TaCu6Ni2 (C2/m)

TaCu6Ni2 was modelled from TaPt6Ni2 (C2/m) by replacing Pt by Cu.

Structure relaxed by r2SCAN in the program VASP. Relaxed separately: the machine-learned potential MACE-MPA-0.

Computing times, on virtual CPUs of a shared Intel Xeon server
Method | k-points | One run
r2SCAN (VASP) | 10×10×4 | not given
r2SCAN (GPAW) | 10×10×4 | 8.3 min on 8 CPUs
MACE-MPA-0 | n/a | under 1 s on 1 CPU
One run is the wall time to compute the 9-atom cell from scratch, at fixed geometry with those k-points, plus any analysis of its bands, orbitals and charges, which differs between methods.

The properties listed below are for a state with no moment on Ni. The density of states is a broadened average over interpolated bands, and can be 20% or more from the value at the Fermi level itself.

The crystal is monoclinic (C2/m). Its primitive cell in extended XYZ format, in Å:
9
Lattice="4.195 -1.7599 -0.0739 4.195 1.7599 -0.0739 -2.6319 0 7.3353" pbc="T T T"
Ni 0.792 0 5.627
Ni 4.966 0 1.56
Ta 0 0 0
Cu 7.477 0 2.334
Cu -1.719 0 4.853
Cu 1.611 0 3.248
Cu 4.147 0 3.939
Cu 2.465 0 0.831
Cu 3.293 0 6.356

At 0 K, MACE-MPA-0 finds no imaginary vibration in a supercell of 72 atoms.

Property | r2SCAN | MACE-MPA-0
Formation energy (eV/atom) | −0.012 | −0.006
Volume per atom (Å³) | 11.96 | 12.42
Density of states at E_F (states/eV per atom) | 0.38 | n/a

It has no band gap in r2SCAN.